Relaxed structures: Ba3NbFe2O9

One point defect at a time was put into Ba3NbFe2O9: Fe vacancy; Ba vacancy (site 1 of 2). The perfect cell has 30 atoms. Its lattice was held, and the atoms relaxed.

Ba3NbFe2O9 (P-3m1), spin-polarized, relaxed in r2SCAN:
{"group": "P-3m1", "cell": {"a": 5.678, "c": 6.973}, "sites": [["Ba", "1a", 0, 0, 0], ["Ba", "2d", "1/3", "2/3", 0.6724], ["Fe", "2d", "1/3", "2/3", 0.1591], ["Nb", "1b", 0, 0, 0.5], ["O", "3e", 0, 0.5, 0], ["O", "6i", 0.1658, 0.3317, 0.3343]]}

Ba3NbFe2O9 (P-3m1), spin-polarized, relaxed in r2SCAN+rVV10:
{"group": "P-3m1", "cell": {"a": 5.659, "c": 6.95}, "sites": [["Ba", "1a", 0, 0, 0], ["Ba", "2d", "1/3", "2/3", 0.6724], ["Fe", "2d", "1/3", "2/3", 0.159], ["Nb", "1b", 0, 0, 0.5], ["O", "3e", 0, 0.5, 0], ["O", "6i", 0.1661, 0.3322, 0.3341]]}

A neutral Fe vacancy in Ba3NbFe2O9 (P-3m1), 30-atom cell, spin-polarized, relaxed in r2SCAN:
29
Lattice="5.678 0 0 -2.839 4.9173 0 0 0 13.9462" pbc="T T T"
Fe 2.839 1.639 1.15
O 1.492 0.862 2.108
O 4.186 0.862 2.108
O 2.839 3.194 2.108
Ba 0 3.278 2.319
Nb 0 0 3.499
O 0 1.572 4.446
O -1.478 4.131 4.446
O 1.478 4.131 4.446
Ba 2.839 1.639 4.818
Ba 0 0 6.902
O 2.839 0.18 7.233
O 1.575 2.369 7.233
O 4.103 2.369 7.233
Fe 2.839 1.639 8.12
Ba 0 3.278 9.235
O 1.408 0.813 9.418
O 4.27 0.813 9.418
O 2.839 3.291 9.418
Nb 0 0 10.459
Ba 2.839 1.639 11.68
O 0 1.674 11.681
O -1.389 4.08 11.681
O 1.389 4.08 11.681
Fe 0 3.278 12.832
Ba 0 0 13.905
O -1.383 2.48 13.875
O 1.383 2.48 13.875
O 0 4.875 13.875

A neutral Fe vacancy in Ba3NbFe2O9 (P-3m1), 30-atom cell, spin-polarized, relaxed in PBEsol:
29
Lattice="5.5962 0 0 -2.7981 4.8465 0 0 0 13.7384" pbc="T T T"
Fe 2.798 1.615 1.122
O 1.466 0.846 2.085
O 4.13 0.846 2.085
O 2.798 3.154 2.085
Ba 0 3.231 2.303
Nb 0 0 3.454
O 0 1.57 4.407
O -1.438 4.061 4.407
O 1.438 4.061 4.407
Ba 2.798 1.615 4.758
Ba 0 0 6.791
O 2.798 0.155 7.099
O 1.533 2.346 7.099
O 4.063 2.346 7.099
Fe 2.798 1.615 7.991
Ba 0 3.231 9.072
O 1.402 0.809 9.259
O 4.195 0.809 9.259
O 2.798 3.228 9.259
Nb 0 0 10.302
Ba 2.798 1.615 11.503
O 0 1.655 11.51
O -1.365 4.019 11.51
O 1.365 4.019 11.51
Fe 0 3.231 12.648
Ba 0 0 13.706
O -1.372 2.439 13.676
O 1.372 2.439 13.676
O 0 4.815 13.676

A neutral Fe vacancy in Ba3NbFe2O9 (P-3m1), 30-atom cell, spin-polarized, relaxed in r2SCAN+rVV10:
29
Lattice="5.659 0 0 -2.8295 4.9008 0 0 0 13.8997" pbc="T T T"
Fe 2.83 1.634 1.142
O 1.487 0.858 2.107
O 4.172 0.858 2.107
O 2.83 3.184 2.107
Ba 0 3.267 2.316
Nb 0 0 3.491
O 0 1.571 4.44
O -1.469 4.115 4.44
O 1.469 4.115 4.44
Ba 2.83 1.634 4.797
Ba 0 0 6.874
O 2.83 0.174 7.2
O 1.565 2.364 7.2
O 4.094 2.364 7.2
Fe 2.83 1.634 8.088
Ba 0 3.267 9.197
O 1.407 0.812 9.381
O 4.252 0.812 9.381
O 2.83 3.276 9.381
Nb 0 0 10.421
Ba 2.83 1.634 11.64
O 0 1.669 11.643
O -1.384 4.066 11.643
O 1.384 4.066 11.643
Fe 0 3.267 12.789
O -1.384 2.468 13.835
O 1.384 2.468 13.835
O 0 4.865 13.835
Ba 0 0 13.863

A neutral Ba vacancy (site 1 of 2) in Ba3NbFe2O9 (P-3m1), 30-atom cell, spin-polarized, relaxed in r2SCAN:
{"group": "P-3m1", "cell": {"a": 5.678, "c": 13.946}, "sites": [["Ba", "1b", 0, 0, 0.5], ["Ba", "2d", "1/3", "2/3", 0.1606], ["Ba", "2d", "1/3", "2/3", 0.6623], ["Fe", "2d", "1/3", "2/3", 0.4152], ["Fe", "2d", "1/3", "2/3", 0.9279], ["Nb", "2c", 0, 0, 0.2388], ["O", "3e", 0, 0.5, 0], ["O", "3f", 0, 0.5, 0.5], ["O", "6i", 0.1682, 0.3365, 0.8299], ["O", "6i", 0.1697, 0.3394, 0.3356]]}

A neutral Ba vacancy (site 1 of 2) in Ba3NbFe2O9 (P-3m1), 30-atom cell, spin-polarized, relaxed in PBEsol:
{"group": "P-3m1", "cell": {"a": 5.596, "c": 13.738}, "sites": [["Ba", "1b", 0, 0, 0.5], ["Ba", "2d", "1/3", "2/3", 0.1587], ["Ba", "2d", "1/3", "2/3", 0.6634], ["Fe", "2d", "1/3", "2/3", 0.4163], ["Fe", "2d", "1/3", "2/3", 0.927], ["Nb", "2c", 0, 0, 0.2392], ["O", "3e", 0, 0.5, 0], ["O", "3f", 0, 0.5, 0.5], ["O", "6i", 0.1695, 0.339, 0.3352], ["O", "6i", 0.1699, 0.3397, 0.8318]]}

A neutral Ba vacancy (site 1 of 2) in Ba3NbFe2O9 (P-3m1), 30-atom cell, spin-polarized, relaxed in r2SCAN+rVV10:
{"group": "P-3m1", "cell": {"a": 5.659, "c": 13.9}, "sites": [["Ba", "1b", 0, 0, 0.5], ["Ba", "2d", "1/3", "2/3", 0.1603], ["Ba", "2d", "1/3", "2/3", 0.6628], ["Fe", "2d", "1/3", "2/3", 0.4155], ["Fe", "2d", "1/3", "2/3", 0.9274], ["Nb", "2c", 0, 0, 0.2389], ["O", "3e", 0, 0.5, 0], ["O", "3f", 0, 0.5, 0.5], ["O", "6i", 0.1688, 0.3377, 0.8307], ["O", "6i", 0.1693, 0.3387, 0.3351]]}
